Crystal record: TaIrGe (P-42m)

TaIrGe was modelled from TaIrGe (F-43m) by rearranging the Ge and Ta atoms into a pattern of space group P-42m.

How was it computed?
We optimised the atoms and lattice with plane-wave r2SCAN in our DFT code, keeping the symmetry. We then ran the hybrid HSE06 (our DFT code) on the result. For comparison we relaxed it with PBEsol (our DFT code) and the machine-learned potential PET-MAD-S 1.6.

Computing times, on virtual CPUs of a shared AMD EPYC server
Method | k-points | One run
r2SCAN (our DFT code) | 6×6×6 | 2.2 min on 1 CPU
r2SCAN (VASP) | 6×6×6 | not given
PBEsol (our DFT code) | 6×6×6 | 92 s on 1 CPU
TASK (VASP) | 6×6×6 | not given
HSE06 (our DFT code) | 6×6×6 | 3.3 min on 12 CPUs
HISS (our DFT code) | 6×6×6 | 3.3 min on 12 CPUs
PET-MAD-S 1.6 | n/a | under 1 s on 1 CPU
One run is the wall time to compute the 12-atom cell from scratch, at fixed geometry with those k-points, plus any analysis of its bands, orbitals and charges, which differs between methods.

HSE06 tends to make a metal's bands too wide and its moments too large, so a GGA is often nearer to measurement. The density of states is a broadened average over interpolated bands, and can be 20% or more from the value at the Fermi level itself.

What does the calculation predict?
Formation energy (eV/atom): r2SCAN gives −0.448, PBEsol gives −0.361, PET-MAD-S 1.6 gives −0.410
Volume per atom (Å³): r2SCAN gives 18.27, PBEsol gives 18.05, PET-MAD-S 1.6 gives 18.38
Bulk modulus (GPa): PBEsol gives 198, PET-MAD-S 1.6 gives 175
Density of states within 0.4 eV of E_F (states/eV per atom): r2SCAN gives 0.17, HSE06 gives 0.08, PBEsol gives 0.25
Shear modulus (GPa): PBEsol gives 73, PET-MAD-S 1.6 gives 68
Debye temperature from elasticity (K): PBEsol gives 294, PET-MAD-S 1.6 gives 284

It has no band gap in r2SCAN. It has none in HSE06 either.

What has been measured?
A sample of this composition has been made, with a cell that fits F-43m (Yan et al., 2015).

What is known of its stability?
At 0 K, PBEsol finds no imaginary vibration at the zone centre. In r2SCAN another ordering, of space group F-43m, lies 250 meV/atom lower.

Where are the atoms?
Tetragonal, P-42m (No. 111), with a = 6.118 Å, c = 5.858 Å
Ge 1b (1/2, 1/2, 1/2), 2e (0, 1/2, 0), 1a (0, 0, 0)
Ta 1c (0, 0, 1/2), 2f (0, 1/2, 1/2), 1d (1/2, 1/2, 0)
Ir 4n (0.248, 0.248, 0.258)